Computed properties of AcInSe2 (R-3m)

This crystal was built from AcTlSe2 (R-3m) by replacing Tl by In.

The geometry is from r2SCAN (our DFT code, 590 eV cutoff) under symmetry constraints. Single-point runs followed with the hybrid HSE06 (our DFT code) and PBEsol+SOC (VASP). Values from PBEsol (our DFT code) follow a separate relaxation.

Computing times, on virtual CPUs of a shared Intel Xeon server
Method | k-points | One run
r2SCAN (our DFT code) | 8×8×8 | 2.9 min on 1 CPU
PBEsol (our DFT code) | 8×8×8 | 2.4 min on 1 CPU
PBEsol+SOC (VASP) | 8×8×8 | not given
r2SCAN (our DFT code, second run) | 8×8×8 | 2.1 min on 1 CPU
TM (VASP) | 8×8×8 | not given
PBE0-1/3 (VASP) | 5×5×5 | not given
HSE06 (our DFT code) | 5×5×5 | 1.8 min on 4 CPUs
One run is the wall time to compute the 4-atom cell from scratch, at fixed geometry with those k-points, plus any analysis of its bands, orbitals and charges, which differs between methods.

The crystal is trigonal (R-3m). Its primitive cell in POSCAR format:
AcInSe2
1.0
4.551 0 0
-2.2755 -3.9413 0
0 2.6275 -7.6383
Se In Ac
2 1 1
Direct
0.7595 0.5189 0.2784
0.2405 0.4811 0.7216
0 0 0
0.5 0 0.5

Ac has 6 Se at 3.13 Å; In has 6 Se at 3.38 Å.

Band gap (eV): r2SCAN gives 1.68, HSE06 gives 1.89, PBEsol gives 1.07, PBEsol+SOC gives 1.20
Formation energy (eV/atom): r2SCAN gives −1.543, PBEsol gives −1.278
Volume per atom (Å³): r2SCAN gives 34.25, PBEsol gives 32.53
Mean static permittivity: r2SCAN gives 28.6
Bulk modulus (GPa): PBEsol gives 37
Harmonic-mean electron mass (m_e): r2SCAN gives 0.745, PBEsol gives 0.639
Harmonic-mean hole mass (m_e): r2SCAN gives 0.28, PBEsol gives 0.23
Mean electronic permittivity: r2SCAN gives 7.16
Shear modulus (GPa): PBEsol gives 17
Debye temperature from elasticity (K): PBEsol gives 171

In r2SCAN the gap is indirect; the valence edge is mainly Se p and In s; the conduction edge is mainly Ac d. PBE0-1/3 typically makes a semiconductor's gap 1.1 eV too wide. The hybrid PBE0-1/3 in the program VASP disagrees on the band gap, giving 2.92 eV.

At 0 K, r2SCAN finds no imaginary vibration at the zone centre.